Relaxed structures: CdSnO3

Biaxial strain was applied to CdSnO3 in the (11-20) plane. Positive strain is tensile. The atoms and the rest of the lattice relaxed, so that the only stress is the imposed one.

CdSnO3 (R32), -3% biaxial strain in the (11-20) plane, relaxed in PBE (GPAW):
{"group": "C2", "cell": {"a": 9.456, "b": 5.797, "c": 5.67, "beta": 123.77}, "sites": [["Cd", "4c", 0.1099, 0.9943, 0.3463], ["O", "2a", 0, 0.3354, 0], ["O", "2b", 0, 0.2367, 0.5], ["O", "4c", 0.139, 0.6354, 0.501], ["O", "4c", 0.1634, 0.8326, 0.9943], ["Sn", "4c", 0.1055, 0.5017, 0.816]]}

CdSnO3 (R32), -1.5% biaxial strain in the (11-20) plane, relaxed in PBE (GPAW):
{"group": "C2", "cell": {"a": 9.602, "b": 5.713, "c": 5.758, "beta": 123.77}, "sites": [["Cd", "4c", 0.1115, 0.997, 0.3429], ["O", "2a", 0, 0.3354, 0], ["O", "2b", 0, 0.2328, 0.5], ["O", "4c", 0.1373, 0.6354, 0.5007], ["O", "4c", 0.1654, 0.8327, 0.997], ["Sn", "4c", 0.1046, 0.5009, 0.8135]]}

CdSnO3 (R32), +1.5% biaxial strain in the (11-20) plane, relaxed in PBE (GPAW):
{"group": "C2", "cell": {"a": 9.895, "b": 5.543, "c": 5.934, "beta": 123.77}, "sites": [["Cd", "4c", 0.1155, 0.0033, 0.3379], ["O", "2a", 0, 0.3344, 0], ["O", "2b", 0, 0.2247, 0.5], ["O", "4c", 0.1338, 0.636, 0.499], ["O", "4c", 0.1699, 0.832, 0.0032], ["Sn", "4c", 0.103, 0.4992, 0.8088]]}

CdSnO3 (R32), +3% biaxial strain in the (11-20) plane, relaxed in PBE (GPAW):
{"group": "C2", "cell": {"a": 10.041, "b": 5.458, "c": 6.021, "beta": 123.77}, "sites": [["Cd", "4c", 0.118, 0.0069, 0.3361], ["O", "2a", 0, 0.3333, 0], ["O", "2b", 0, 0.2208, 0.5], ["O", "4c", 0.132, 0.6368, 0.4976], ["O", "4c", 0.1725, 0.8309, 0.0069], ["Sn", "4c", 0.1024, 0.4984, 0.8065]]}

CdSnO3 (R32), +3% biaxial strain in the (11-20) plane, other dimensions held, relaxed in PBE (GPAW):
{"group": "C2", "cell": {"a": 10.041, "b": 5.628, "c": 6.021, "beta": 123.77}, "sites": [["Cd", "4c", 0.1164, 0.0039, 0.3405], ["O", "2a", 0, 0.3364, 0], ["O", "2b", 0, 0.2271, 0.5], ["O", "4c", 0.1329, 0.636, 0.4983], ["O", "4c", 0.1722, 0.8292, 0.0039], ["Sn", "4c", 0.1027, 0.4993, 0.8079]]}
